Relaxed structures: Sn2GeSi2

The amount of As in Sn2GeSi2 was varied, by putting it in place of one Si atom (site 3 of 4) in cells of 20 and 10 atoms. In each cell the atoms and the lattice relaxed.

Sn2GeSi2 (Imm2), relaxed in PBEsol:
{"group": "Imm2", "cell": {"a": 4.132, "b": 4.205, "c": 29.81}, "sites": [["Ge", "2a", 0, 0, 0.7456], ["Ge", "2a", 0, 0, 0.9539], ["Si", "2a", 0, 0, 0.16], ["Si", "2b", 0, 0.5, 0.2902], ["Si", "2b", 0, 0.5, 0.4983], ["Si", "2b", 0, 0.5, 0.702], ["Sn", "2a", 0, 0, 0.3402], ["Sn", "2a", 0, 0, 0.5485], ["Sn", "2b", 0, 0.5, 0.1097], ["Sn", "2b", 0, 0.5, 0.9015]]}

As substituting for Si (site 3 of 4) in Sn2GeSi2 (Imm2), 12.5% As, relaxed in r2SCAN:
20
Lattice="-4.2335 4.2192 0 -4.2335 -4.2191 0 -2.1167 -2.1096 14.8028" pbc="T T T"
Si -6.35 -2.11 0.047
Si -2.117 -2.11 0.064
Ge -6.348 -0.004 1.362
Ge -2.119 0.004 1.362
Sn -4.233 -4.219 2.923
Sn -4.233 0 2.934
Sn -4.232 -2.113 4.722
Sn -4.235 2.113 4.722
Si -6.35 -2.11 6.217
Si -2.117 -2.11 6.22
Ge -6.278 0 7.492
Ge -2.189 0 7.492
As -4.233 -4.219 8.839
Si -4.233 0 8.851
Si -8.466 -2.176 10.072
Si -4.234 -2.043 10.072
Sn -6.35 -2.11 11.563
Sn -2.117 -2.11 11.56
Sn -6.343 -4.221 13.355
Sn -6.358 0.002 13.355

As substituting for Si (site 3 of 4) in Sn2GeSi2 (Imm2), 12.5% As, relaxed in PBEsol:
20
Lattice="-4.2252 4.2093 0 -4.2251 -4.2092 0 -2.1126 -2.1046 14.7308" pbc="T T T"
Si -6.338 -2.105 0.047
Si -2.113 -2.105 0.061
Ge -6.338 -0.003 1.353
Ge -2.113 0.003 1.353
Sn -4.225 -4.209 2.914
Sn -4.225 0 2.918
Sn -4.223 -2.104 4.706
Sn -4.227 2.104 4.706
Si -6.338 -2.105 6.194
Si -2.113 -2.105 6.197
Ge -6.267 0 7.458
Ge -2.183 0 7.458
As -4.225 -4.209 8.793
Si -4.225 0 8.808
Si -8.45 -2.165 10.017
Si -4.225 -2.044 10.017
Sn -6.338 -2.105 11.5
Sn -2.113 -2.105 11.498
Sn -6.332 -4.21 13.289
Sn -6.343 0.001 13.289

As substituting for Si (site 3 of 4) in Sn2GeSi2 (Imm2), 25% As, relaxed in r2SCAN (doubtful: the k-mesh, or the interpolation on it, may be too coarse):
10
Lattice="0 -4.3716 0 -4.2252 0 0 2.1126 -2.1858 -14.4441" pbc="T T T"
Si 0 -4.372 -14.388
Ge 0 -2.186 -13.129
Sn -2.113 -2.186 -11.553
Sn -2.113 -4.372 -9.822
Si 0 -4.372 -8.311
Ge 0 -2.186 -7.153
As -2.113 -2.186 -5.752
Si -2.113 -4.372 -4.695
Sn 0 -4.372 -3.185
Sn 0 -2.186 -1.455

As substituting for Si (site 3 of 4) in Sn2GeSi2 (Imm2), 25% As, relaxed in PBEsol (doubtful: the k-mesh, or the interpolation on it, may be too coarse):
10
Lattice="0 -4.3703 0 -4.214 0 0 2.107 -2.1851 -14.3317" pbc="T T T"
Si 0 -4.37 -14.272
Ge 0 -2.185 -13.032
Sn -2.107 -2.185 -11.459
Sn -2.107 -4.37 -9.739
Si 0 -4.37 -8.234
Ge 0 -2.185 -7.104
As -2.107 -2.185 -5.709
Si -2.107 -4.37 -4.666
Sn 0 -4.37 -3.163
Sn 0 -2.185 -1.446
